Relaxed structures: Nb2VWC3

One point defect at a time was put into Nb2VWC3: C vacancy (site 3 of 3); W-on-V antisite; Nb interstitial. The perfect cell has 28 atoms. Its lattice was held, and the atoms relaxed.

A neutral C vacancy (site 3 of 3) in Nb2VWC3 (R3m), 28-atom cell, relaxed in r2SCAN:
{"group": "R3m", "cell": {"a": 6.177, "c": 29.527}, "sites": [["C", "3a", 0, 0, 0.001], ["C", "3a", 0, 0, 0.7552], ["C", "9b", 0.0005, 0.5002, 0.0015], ["C", "9b", 0.0012, 0.5006, 0.7526], ["C", "9b", 0.0014, 0.5007, 0.2421], ["Nb", "3a", 0, 0, 0.1256], ["Nb", "3a", 0, 0, 0.6194], ["Nb", "9b", 0.0034, 0.5017, 0.6224], ["Nb", "9b", 0.0041, 0.502, 0.1276], ["V", "3a", 0, 0, 0.8775], ["V", "9b", 0.008, 0.504, 0.8762], ["W", "3a", 0, 0, 0.3793], ["W", "9b", 0.0116, 0.5058, 0.3775]]}

A neutral C vacancy (site 3 of 3) in Nb2VWC3 (R3m), 28-atom cell, relaxed in PBEsol:
{"group": "R3m", "cell": {"a": 6.142, "c": 29.306}, "sites": [["C", "3a", 0, 0, 0.0008], ["C", "3a", 0, 0, 0.7551], ["C", "9b", 0.0005, 0.5002, 0.0012], ["C", "9b", 0.0007, 0.5004, 0.753], ["C", "9b", 0.001, 0.5005, 0.2421], ["Nb", "3a", 0, 0, 0.126], ["Nb", "3a", 0, 0, 0.6198], ["Nb", "9b", 0.0038, 0.5019, 0.1276], ["Nb", "9b", 0.0044, 0.5022, 0.6223], ["V", "3a", 0, 0, 0.8772], ["V", "9b", 0.0063, 0.5031, 0.8761], ["W", "3a", 0, 0, 0.3788], ["W", "9b", 0.0084, 0.5042, 0.3777]]}

A neutral W-on-V antisite in Nb2VWC3 (R3m), 28-atom cell, relaxed in r2SCAN:
{"group": "R3m", "cell": {"a": 6.177, "c": 29.527}, "sites": [["C", "3a", 0, 0, 0.2525], ["C", "3a", 0, 0, 0.5015], ["C", "3a", 0, 0, 0.7424], ["C", "9b", 0.0002, 0.5001, 0.5019], ["C", "9b", 0.0002, 0.5001, 0.2535], ["C", "9b", 0.0052, 0.5026, 0.7431], ["Nb", "3a", 0, 0, 0.1209], ["Nb", "3a", 0, 0, 0.6263], ["Nb", "9b", 0.1673, 0.3346, 0.9594], ["Nb", "9b", 0.1677, 0.3354, 0.4543], ["V", "9b", 0.0009, 0.5004, 0.3769], ["W", "3a", 0, 0, 0.3754], ["W", "3a", 0, 0, 0.8784], ["W", "9b", 0.1683, 0.3366, 0.2118]]}

A neutral W-on-V antisite in Nb2VWC3 (R3m), 28-atom cell, relaxed in PBEsol:
{"group": "R3m", "cell": {"a": 6.142, "c": 29.306}, "sites": [["C", "3a", 0, 0, 0.2528], ["C", "3a", 0, 0, 0.5013], ["C", "3a", 0, 0, 0.7423], ["C", "9b", 0.0002, 0.5001, 0.5017], ["C", "9b", 0.0005, 0.5002, 0.2538], ["C", "9b", 0.0052, 0.5026, 0.743], ["Nb", "3a", 0, 0, 0.121], ["Nb", "3a", 0, 0, 0.6265], ["Nb", "9b", 0.1672, 0.3344, 0.9596], ["Nb", "9b", 0.1677, 0.3354, 0.4543], ["V", "9b", 0.0006, 0.5003, 0.3767], ["W", "3a", 0, 0, 0.3752], ["W", "3a", 0, 0, 0.8784], ["W", "9b", 0.1681, 0.3362, 0.2117]]}
